Relaxed structures: Nb5B6

Biaxial strain was applied to Nb5B6 in the (001) plane. Positive strain is tensile. The atoms and the rest of the lattice relaxed, so that the only stress is the imposed one.

Nb5B6 (Cmmm), relaxed in r2SCAN (VASP):
{"group": "Cmmm", "cell": {"a": 3.154, "b": 22.793, "c": 3.304}, "sites": [["B", "4i", 0, 0.2726, 0], ["B", "4j", 0, 0.0817, 0.5], ["B", "4j", 0, 0.4604, 0.5], ["Nb", "2a", 0, 0, 0], ["Nb", "4i", 0, 0.3858, 0], ["Nb", "4j", 0, 0.1943, 0.5]]}

Nb5B6 (Cmmm), relaxed in PBEsol (VASP):
{"group": "Cmmm", "cell": {"a": 3.14, "b": 22.676, "c": 3.28}, "sites": [["B", "4i", 0, 0.2727, 0], ["B", "4j", 0, 0.0819, 0.5], ["B", "4j", 0, 0.4603, 0.5], ["Nb", "2a", 0, 0, 0], ["Nb", "4i", 0, 0.3856, 0], ["Nb", "4j", 0, 0.1943, 0.5]]}

Nb5B6 (Cmmm), -1% biaxial strain in the (001) plane, relaxed in r2SCAN (VASP):
{"group": "Cmmm", "cell": {"a": 3.123, "b": 22.563, "c": 3.326}, "sites": [["B", "4i", 0, 0.2727, 0], ["B", "4j", 0, 0.0819, 0.5], ["B", "4j", 0, 0.4603, 0.5], ["Nb", "2a", 0, 0, 0], ["Nb", "4i", 0, 0.3858, 0], ["Nb", "4j", 0, 0.1943, 0.5]]}

Nb5B6 (Cmmm), -1% biaxial strain in the (001) plane, relaxed in PBEsol (VASP):
{"group": "Cmmm", "cell": {"a": 3.109, "b": 22.449, "c": 3.303}, "sites": [["B", "4i", 0, 0.2728, 0], ["B", "4j", 0, 0.0821, 0.5], ["B", "4j", 0, 0.4602, 0.5], ["Nb", "2a", 0, 0, 0], ["Nb", "4i", 0, 0.3856, 0], ["Nb", "4j", 0, 0.1943, 0.5]]}

Nb5B6 (Cmmm), -0.5% biaxial strain in the (001) plane, relaxed in r2SCAN (VASP):
{"group": "Cmmm", "cell": {"a": 3.138, "b": 22.677, "c": 3.315}, "sites": [["B", "4i", 0, 0.2727, 0], ["B", "4j", 0, 0.0818, 0.5], ["B", "4j", 0, 0.4603, 0.5], ["Nb", "2a", 0, 0, 0], ["Nb", "4i", 0, 0.3858, 0], ["Nb", "4j", 0, 0.1943, 0.5]]}

Nb5B6 (Cmmm), -0.5% biaxial strain in the (001) plane, relaxed in PBEsol (VASP):
{"group": "Cmmm", "cell": {"a": 3.125, "b": 22.563, "c": 3.291}, "sites": [["B", "4i", 0, 0.2728, 0], ["B", "4j", 0, 0.082, 0.5], ["B", "4j", 0, 0.4603, 0.5], ["Nb", "2a", 0, 0, 0], ["Nb", "4i", 0, 0.3856, 0], ["Nb", "4j", 0, 0.1943, 0.5]]}

Nb5B6 (Cmmm), +0.5% biaxial strain in the (001) plane, relaxed in r2SCAN (VASP):
{"group": "Cmmm", "cell": {"a": 3.17, "b": 22.905, "c": 3.293}, "sites": [["B", "4i", 0, 0.2726, 0], ["B", "4j", 0, 0.0816, 0.5], ["B", "4j", 0, 0.4604, 0.5], ["Nb", "2a", 0, 0, 0], ["Nb", "4i", 0, 0.3858, 0], ["Nb", "4j", 0, 0.1943, 0.5]]}

Nb5B6 (Cmmm), +0.5% biaxial strain in the (001) plane, relaxed in PBEsol (VASP):
{"group": "Cmmm", "cell": {"a": 3.156, "b": 22.79, "c": 3.269}, "sites": [["B", "4i", 0, 0.2727, 0], ["B", "4j", 0, 0.0819, 0.5], ["B", "4j", 0, 0.4603, 0.5], ["Nb", "2a", 0, 0, 0], ["Nb", "4i", 0, 0.3856, 0], ["Nb", "4j", 0, 0.1943, 0.5]]}

Nb5B6 (Cmmm), +1% biaxial strain in the (001) plane, relaxed in r2SCAN (VASP):
{"group": "Cmmm", "cell": {"a": 3.186, "b": 23.019, "c": 3.283}, "sites": [["B", "4i", 0, 0.2725, 0], ["B", "4j", 0, 0.0815, 0.5], ["B", "4j", 0, 0.4604, 0.5], ["Nb", "2a", 0, 0, 0], ["Nb", "4i", 0, 0.3858, 0], ["Nb", "4j", 0, 0.1943, 0.5]]}

Nb5B6 (Cmmm), +1% biaxial strain in the (001) plane, relaxed in PBEsol (VASP):
{"group": "Cmmm", "cell": {"a": 3.172, "b": 22.903, "c": 3.259}, "sites": [["B", "4i", 0, 0.2726, 0], ["B", "4j", 0, 0.0818, 0.5], ["B", "4j", 0, 0.4603, 0.5], ["Nb", "2a", 0, 0, 0], ["Nb", "4i", 0, 0.3856, 0], ["Nb", "4j", 0, 0.1943, 0.5]]}

Nb5B6 (Cmmm), +1% biaxial strain in the (001) plane, other dimensions held, relaxed in r2SCAN (VASP):
{"group": "Cmmm", "cell": {"a": 3.186, "b": 23.019, "c": 3.304}, "sites": [["B", "4i", 0, 0.2725, 0], ["B", "4j", 0, 0.0816, 0.5], ["B", "4j", 0, 0.4604, 0.5], ["Nb", "2a", 0, 0, 0], ["Nb", "4i", 0, 0.3859, 0], ["Nb", "4j", 0, 0.1943, 0.5]]}

Nb5B6 (Cmmm), +1% biaxial strain in the (001) plane, other dimensions held, relaxed in PBEsol (VASP):
{"group": "Cmmm", "cell": {"a": 3.172, "b": 22.903, "c": 3.28}, "sites": [["B", "4i", 0, 0.2726, 0], ["B", "4j", 0, 0.0818, 0.5], ["B", "4j", 0, 0.4603, 0.5], ["Nb", "2a", 0, 0, 0], ["Nb", "4i", 0, 0.3857, 0], ["Nb", "4j", 0, 0.1943, 0.5]]}
